Relaxed structures: MnGeO3

In MnGeO3, the spins of the Mn atoms were started parallel, alternating in sign from one plane of Mn to the next, or absent. The atoms, the lattice and the sizes of the moments relaxed in each state.

MnGeO3 (C2/c), spins ferromagnetic, relaxed in r2SCAN (VASP):
{"group": "C2/c", "cell": {"a": 9.925, "b": 9.255, "c": 5.282, "beta": 101.67}, "sites": [["Ge", "8f", 0.2018, 0.4077, 0.7829], ["Mn", "4e", 0, 0.095, 0.75], ["Mn", "4e", 0, 0.2767, 0.25], ["O", "8f", 0.1184, 0.0922, 0.1399], ["O", "8f", 0.1188, 0.261, 0.6215], ["O", "8f", 0.1433, 0.4368, 0.0818]]}

MnGeO3 (C2/c), spins ferromagnetic, relaxed in PBEsol (VASP):
{"group": "C2/c", "cell": {"a": 9.897, "b": 9.208, "c": 5.268, "beta": 101.75}, "sites": [["Ge", "8f", 0.2013, 0.4074, 0.7824], ["Mn", "4e", 0, 0.0948, 0.75], ["Mn", "4e", 0, 0.2757, 0.25], ["O", "8f", 0.1172, 0.0918, 0.1383], ["O", "8f", 0.1174, 0.2596, 0.6183], ["O", "8f", 0.1421, 0.4345, 0.0834]]}

MnGeO3 (C2/c), spins alternating (001) planes, relaxed in r2SCAN (VASP):
{"group": "C2/c", "cell": {"a": 9.935, "b": 9.247, "c": 5.259, "beta": 101.39}, "sites": [["Ge", "8f", 0.2011, 0.4081, 0.7832], ["Mn", "4e", 0, 0.0957, 0.75], ["Mn", "4e", 0, 0.2734, 0.25], ["O", "8f", 0.1189, 0.2609, 0.6217], ["O", "8f", 0.1194, 0.0909, 0.1407], ["O", "8f", 0.1424, 0.4358, 0.0838]]}

MnGeO3 (C2/c), spins alternating (001) planes, relaxed in PBEsol (VASP):
{"group": "C2/c", "cell": {"a": 9.918, "b": 9.185, "c": 5.228, "beta": 101.24}, "sites": [["Ge", "8f", 0.2003, 0.408, 0.783], ["Mn", "4e", 0, 0.0964, 0.75], ["Mn", "4e", 0, 0.2709, 0.25], ["O", "8f", 0.1176, 0.2594, 0.6181], ["O", "8f", 0.1188, 0.0896, 0.1399], ["O", "8f", 0.1405, 0.4326, 0.0868]]}

MnGeO3 (C2/c), no spin, relaxed in r2SCAN (VASP):
{"group": "C2/c", "cell": {"a": 12.187, "b": 8.066, "c": 4.836, "beta": 94.74}, "sites": [["Ge", "8f", 0.1689, 0.3869, 0.775], ["Mn", "4e", 0, 0.0559, 0.75], ["Mn", "4e", 0, 0.2533, 0.25], ["O", "8f", 0.0774, 0.2353, 0.9392], ["O", "8f", 0.0896, 0.0941, 0.4459], ["O", "8f", 0.0994, 0.4181, 0.4133]]}

MnGeO3 (C2/c), no spin, relaxed in PBEsol (VASP):
{"group": "C2/c", "cell": {"a": 11.544, "b": 8.075, "c": 4.823, "beta": 94.05}, "sites": [["Ge", "8f", 0.1777, 0.3876, 0.7686], ["Mn", "4e", 0, 0.0548, 0.75], ["Mn", "4e", 0, 0.2499, 0.25], ["O", "8f", 0.0826, 0.2314, 0.9388], ["O", "8f", 0.0961, 0.0941, 0.4454], ["O", "8f", 0.1038, 0.4156, 0.4069]]}
